Crystal record: LiMn2O4 (Imma)

The starting structure is Crystallography Open Database 1514016.

Method
VASP relaxed the atoms and the lattice in PBE+U, with PBE PAW potentials (Li_sv, O, Mn_pv), a 520 eV cutoff, Gaussian smearing of 0.05 eV, U = 3.9 eV on Mn d and 5×5×5 k-points along the computed cell's own vectors. r2SCAN was run once at that geometry, with no U, from the same starting spins. The spins are collinear and spin–orbit coupling is left out, so no moment has an orbital part. An atom's moment is the part within a sphere round it, so the atoms' moments needn't add up to the cell's. In a test, such moments on V to Ni lay typically 0.2 to 0.4 μB from measured ordered moments. In a test, a search of spin orders like the one below ended with antiparallel spins for three in four known antiferromagnets, and with parallel ones for seven in eight ferromagnets.

Computing times, on virtual CPUs of a shared Intel Xeon server
Method | k-points | Work | Runs | Total CPU time
PBE+U (VASP) | 5×5×5 | 1 cell of 14 atoms, relaxed | 21 | 7.8 h
r2SCAN (VASP) | 5×5×5 | 1 cell of 14 atoms, fixed geometry | 1 | 63 min
A total includes any relaxation, mostly from another method's geometry, and further runs for band edges, spin states, other properties or references, whose cells and meshes can differ.

The PBE+U formation energy is against the pure elements, each relaxed by the same method but with no U on Mn. It includes the fitted corrections of Wang et al. (2021) that the Materials Project uses: −0.687 eV for each O and −1.668 eV for each Mn. In a test on known compounds, such values lay typically 0.05 eV per atom from measured enthalpies, and over 0.18 in one case of ten. It doesn't show whether the crystal is stable against other compounds.

Structure
The crystal is orthorhombic (Imma). Its 14-atom cell in JSON:
{"lattice_angstrom": [[0.0153, 4.1019, 4.3919], [4.1019, 0.0153, 4.3919], [4.1172, 4.1172, 0.0]], "species": ["Li", "Li", "O", "O", "O", "O", "O", "O", "O", "O", "Mn", "Mn", "Mn", "Mn"], "fractional": [[0.2346, 0.237, 0.2637], [0.0101, 0.0125, 0.9882], [0.3704, 0.3728, 0.4069], [0.423, 0.8777, 0.8491], [0.3704, 0.3728, 0.8488], [0.8754, 0.4254, 0.8491], [0.8217, 0.3717, 0.4028], [0.8743, 0.8767, 0.845], [0.3693, 0.824, 0.4028], [0.8743, 0.8767, 0.403], [0.6224, 0.6247, 0.6259], [0.1224, 0.6247, 0.6259], [0.6224, 0.6247, 0.1259], [0.6224, 0.1247, 0.6259]]}

Spin moments in μB, in the same order of atoms:
PBE+U: 0.00 0.00 −0.01 −0.10 −0.01 −0.10 −0.10 −0.01 −0.10 −0.01 3.89 3.18 3.89 3.18
r2SCAN: 0.00 0.00 0.07 −0.04 0.07 −0.03 −0.04 0.07 −0.04 0.07 3.76 2.97 3.76 2.97

Results
Net spin moment of the 14-atom cell: PBE+U gives 14.00 μB, r2SCAN gives 14.00 μB
Formation energy: PBE+U gives −2.078 eV/atom
Volume: PBE+U gives 10.56 Å³ per atom

In PBE+U the state given has parallel spins, and a gap at the computed k-points. Its spins started with sizes of 5 μB on Mn. The crystal was first relaxed from a start with parallel spins, and two other patterns of signs were then tried at that geometry. The first state was taken further. The nearest other had antiparallel spins that cancel, and lay within 1 meV per atom of Mn of it, above or below. So small a difference leaves the true order open. While the symmetry was kept, the lowest of these states had partly filled d levels and no gap. So it was relaxed again with no symmetry, which lets the d orbitals fill otherwise. That lowered it by 47 meV per atom, and gave the structure and values here. The orders weren't compared again. Any distortions of under 0.02 Å were then averaged out. The crystal started in the space group Fd-3m and ended in Imma. That change may belong to this one state at 0 K, and need not be seen in a sample.